Trigonal Sc3MnPb2 from first principles

Sc3MnPb2 was derived from Sc2Sn (P63/mmc) by replacing Sn by Pb, then replacing 25% of the Sc by Mn in an ordered pattern.

How was it computed?
Our DFT code relaxed the cell in PBEsol, with our DFT code's soft PAW datasets, plane waves to 420 eV, Gaussian smearing of 0.1 eV. A copy was also relaxed with the hybrid HSE06 (our DFT code) and the machine-learned potential MACE-MPA-0.

Computing times, on virtual CPUs of a shared AMD EPYC server
Method | k-points | One run
PBEsol (our DFT code) | 8×8×6 | 44 s on 1 CPU
TM (VASP) | 8×8×6 | not given
r2SCAN (our DFT code) | 8×8×6 | 47 s on 1 CPU
HSE06 (our DFT code) | 7×7×5 | 58 s on 8 CPUs
MACE-MPA-0 | n/a | under 1 s on 1 CPU
PBEsol+DMFT (w2dynamics) | 10×10×6 | not given
One run is the wall time to compute the 6-atom cell from scratch, at fixed geometry with those k-points, plus any analysis of its bands, orbitals and charges, which differs between methods. DMFT's k-points and times are for primitive cells, which can have fewer atoms, and one run covers its bands and all the iterations of its loop.

The formation energy's elemental references include antiferromagnetic fcc Mn. HSE06 tends to make a metal's bands too wide and its moments too large, so a GGA is often nearer to measurement. The density of states is a broadened average over interpolated bands, and can be 20% or more from the value at the Fermi level itself. Bulk Sc3MnPb2 was computed with parallel spins. At its relaxed geometry under PBEsol, the lower of two antiparallel starts ends about 90 meV per magnetic atom higher, and no other order was tried.

Where are the atoms?
The crystal is trigonal (P-3m1). Its primitive cell in extended XYZ format, in Å:
6
Lattice="4.931 0 0 -2.4655 4.2704 0 0 0 6.052" pbc="T T T"
Mn 0 0 0
Sc 0 0 3.026
Sc 0 2.847 1.103
Sc 2.466 1.423 4.949
Pb 0 2.847 4.253
Pb 2.466 1.423 1.799

What is known of its stability?
At 0 K, PBEsol finds it unstable, with imaginary vibration at the zone centre (down to 71i cm⁻¹), though r2SCAN in our DFT code finds no imaginary vibration at the zone centre.

What does the calculation predict?
Property | PBEsol | HSE06 | MACE-MPA-0
Formation energy (eV/atom) | −0.213 | −0.347 | −0.210
Spin moment per atom (μB) | 0.36 | 0.39 | n/a
Volume per atom (Å³) | 21.24 | 22.72 | 22.42
Bulk modulus (GPa) | 72 | n/a | 62
Density of states within 0.4 eV of E_F (states/eV per atom) | 0.98 | 0.52 | n/a

It has no band gap in PBEsol, and the states at the Fermi level are mainly Sc d and Mn d. It has none in HSE06 either. Dynamical mean-field theory (PBEsol+DMFT in w2dynamics; U = 6 eV and J = 0.76 eV on Mn d) describes the paramagnet at 600 K. Such results depend on U and J. The paramagnet is a bad metal, in which d electrons of Mn scatter too strongly to form quasiparticles, so it has no mass enhancement. It has unscreened d moments of up to 3.5 μB.